Computed properties of Mg7S2Se2Te3 (C2/m)

Mg7S2Se2Te3 was modelled from Pb7S2Se2Te3 (C2/m; itself made from PbS by substitution) by replacing Pb by Sn, then replacing Sn by Mg.

Method
r2SCAN: meta-GGA DFT (our DFT code), gave the structure
HSE06: hybrid DFT (VASP), at the r2SCAN geometry

Computing times, on virtual CPUs of a shared AMD EPYC server
Method | k-points | One run
r2SCAN (our DFT code) | 8×8×4 | 2.2 min on 2 CPUs
Hartree-Fock (VASP) | 4×4×2 | not given
HSE06 (VASP) | 4×4×2 | not given
One run is the wall time to compute the 14-atom cell from scratch, at fixed geometry with those k-points, plus any analysis of its bands, orbitals and charges, which differs between methods.

Spin-orbit coupling is left out of the properties listed below, though the crystal holds Te. The formation energy's elemental references include the S8 molecule.

Structure
The crystal is monoclinic (C2/m). Its primitive cell in POSCAR format:
Mg7S2Se2Te3
1.0
0 -3.9396 0
-8.6968 1.9698 0.0167
3.6792 0 -9.0503
S Se Te Mg
2 2 3 7
Direct
0.8553 0.7106 0.0653
0.1447 0.2894 0.9347
0.4347 0.8694 0.798
0.5653 0.1306 0.202
0.7167 0.4333 0.6508
0 0 0.5
0.2833 0.5667 0.3492
0 0 0
0.2894 0.5787 0.8801
0.5754 0.1508 0.7402
0.8632 0.7263 0.5895
0.1368 0.2737 0.4105
0.4246 0.8492 0.2598
0.7106 0.4213 0.1199

Properties
Band gap (eV): r2SCAN gives 0.95, HSE06 gives 1.05
Formation energy (eV/atom): r2SCAN gives −1.270
Volume per atom (Å³): r2SCAN gives 22.13
Harmonic-mean hole mass (m_e): r2SCAN gives 0.42

In r2SCAN the gap is indirect; the valence edge is mainly Te p; the conduction edge is mainly Mg s. Hartree-Fock typically makes a semiconductor's gap 5.9 eV too wide. Hartree-Fock in the program VASP disagrees on the band gap, giving 6.37 eV. Local-orbital PBEsol in the program CP2K disagrees on the band gap, giving 0.07 eV.

Stability
At 0 K, r2SCAN finds no imaginary vibration at the zone centre, though the machine-learned potential MACE-MPA-0 finds it unstable, with imaginary vibration at the zone centre (down to 55i cm⁻¹).